Relaxed structures: Ba2NiP

In Ba2NiP, one Ba atom in 14 (site 2 of 2) was replaced by Sr or La. All runs used one cell of 28 atoms, in which the atoms and the lattice relaxed.

Ba2NiP (R3m), relaxed in HSE06:
{"group": "R3m", "cell": {"a": 4.266, "c": 25.918}, "sites": [["Ba", "3a", 0, 0, 0.8427], ["Ba", "3a", 0, 0, 0.994], ["Ni", "3a", 0, 0, 0.5851], ["P", "3a", 0, 0, 0.2517]]}

Sr substituting for Ba (site 2 of 2) in Ba2NiP (R3m), 1 in 14, relaxed in r2SCAN:
{"group": "R3", "cell": {"a": 11.037, "c": 26.01}, "sites": [["Ba", "3a", 0, 0, 0.0013], ["Ba", "9b", 0.0483, 0.8104, 0.669], ["Ba", "9b", 0.0486, 0.8088, 0.8286], ["Ba", "9b", 0.143, 0.4274, 0.1618], ["Ba", "9b", 0.1435, 0.4289, 0.0012], ["Ni", "3a", 0, 0, 0.4147], ["Ni", "9b", 0.0475, 0.8098, 0.0816], ["Ni", "9b", 0.1423, 0.4281, 0.4152], ["P", "3a", 0, 0, 0.7492], ["P", "9b", 0.0481, 0.8102, 0.415], ["P", "9b", 0.1439, 0.4305, 0.7488], ["Sr", "3a", 0, 0, 0.1565]]}

Sr substituting for Ba (site 2 of 2) in Ba2NiP (R3m), 1 in 14, relaxed in PBEsol:
{"group": "R3", "cell": {"a": 10.798, "c": 25.502}, "sites": [["Ba", "3a", 0, 0, 0], ["Ba", "9b", 0.0479, 0.2377, 0.667], ["Ba", "9b", 0.0487, 0.2389, 0.5033], ["Ba", "9b", 0.1423, 0.7148, 0.8365], ["Ba", "9b", 0.1435, 0.7148, 0.9995], ["Ni", "3a", 0, 0, 0.5853], ["Ni", "9b", 0.0473, 0.2384, 0.2514], ["Ni", "9b", 0.1426, 0.7141, 0.585], ["P", "3a", 0, 0, 0.2511], ["P", "9b", 0.047, 0.2367, 0.9178], ["P", "9b", 0.1434, 0.7147, 0.2517], ["Sr", "3a", 0, 0, 0.8413]]}

Sr substituting for Ba (site 2 of 2) in Ba2NiP (R3m), 1 in 14, relaxed in HSE06:
{"group": "R3", "cell": {"a": 11.262, "c": 25.782}, "sites": [["Ba", "3a", 0, 0, 0.9953], ["Ba", "9b", 0.0479, 0.2378, 0.6613], ["Ba", "9b", 0.049, 0.2397, 0.5089], ["Ba", "9b", 0.1421, 0.7157, 0.842], ["Ba", "9b", 0.1438, 0.7149, 0.9937], ["Ni", "3a", 0, 0, 0.585], ["Ni", "9b", 0.0478, 0.2384, 0.2513], ["Ni", "9b", 0.1434, 0.7141, 0.5852], ["P", "3a", 0, 0, 0.2507], ["P", "9b", 0.0467, 0.2359, 0.9182], ["P", "9b", 0.1434, 0.7147, 0.2516], ["Sr", "3a", 0, 0, 0.8473]]}

La substituting for Ba (site 2 of 2) in Ba2NiP (R3m), 1 in 14, relaxed in r2SCAN:
{"group": "R3", "cell": {"a": 11.024, "c": 25.981}, "sites": [["Ba", "3a", 0, 0, 0.999], ["Ba", "9b", 0.0473, 0.8105, 0.6689], ["Ba", "9b", 0.049, 0.809, 0.8298], ["Ba", "9b", 0.1424, 0.428, 0.1628], ["Ba", "9b", 0.1442, 0.4305, 0.001], ["La", "3a", 0, 0, 0.1468], ["Ni", "3a", 0, 0, 0.4153], ["Ni", "9b", 0.0465, 0.8135, 0.0832], ["Ni", "9b", 0.1426, 0.4282, 0.4157], ["P", "3a", 0, 0, 0.7498], ["P", "9b", 0.0471, 0.8091, 0.4153], ["P", "9b", 0.141, 0.4271, 0.7482]]}

La substituting for Ba (site 2 of 2) in Ba2NiP (R3m), 1 in 14, relaxed in PBEsol:
{"group": "R3", "cell": {"a": 10.795, "c": 25.469}, "sites": [["Ba", "3a", 0, 0, 0.0019], ["Ba", "9b", 0.0471, 0.2362, 0.667], ["Ba", "9b", 0.0478, 0.2387, 0.5025], ["Ba", "9b", 0.1425, 0.7158, 0.8356], ["Ba", "9b", 0.1436, 0.7142, 0.9994], ["La", "3a", 0, 0, 0.8512], ["Ni", "3a", 0, 0, 0.5844], ["Ni", "9b", 0.048, 0.2384, 0.2509], ["Ni", "9b", 0.145, 0.7135, 0.5837], ["P", "3a", 0, 0, 0.2505], ["P", "9b", 0.0473, 0.2396, 0.9185], ["P", "9b", 0.1423, 0.7138, 0.2514]]}

La substituting for Ba (site 2 of 2) in Ba2NiP (R3m), 1 in 14, relaxed in HSE06:
{"group": "R3", "cell": {"a": 11.233, "c": 25.605}, "sites": [["Ba", "3a", 0, 0, 0.9992], ["Ba", "9b", 0.0464, 0.2361, 0.6628], ["Ba", "9b", 0.0471, 0.2378, 0.5067], ["Ba", "9b", 0.1423, 0.7149, 0.8396], ["Ba", "9b", 0.1443, 0.714, 0.9949], ["La", "3a", 0, 0, 0.8553], ["Ni", "3a", 0, 0, 0.5848], ["Ni", "9b", 0.0469, 0.2387, 0.2509], ["Ni", "9b", 0.1482, 0.7129, 0.5841], ["P", "3a", 0, 0, 0.25], ["P", "9b", 0.047, 0.238, 0.9178], ["P", "9b", 0.1423, 0.7135, 0.2515]]}
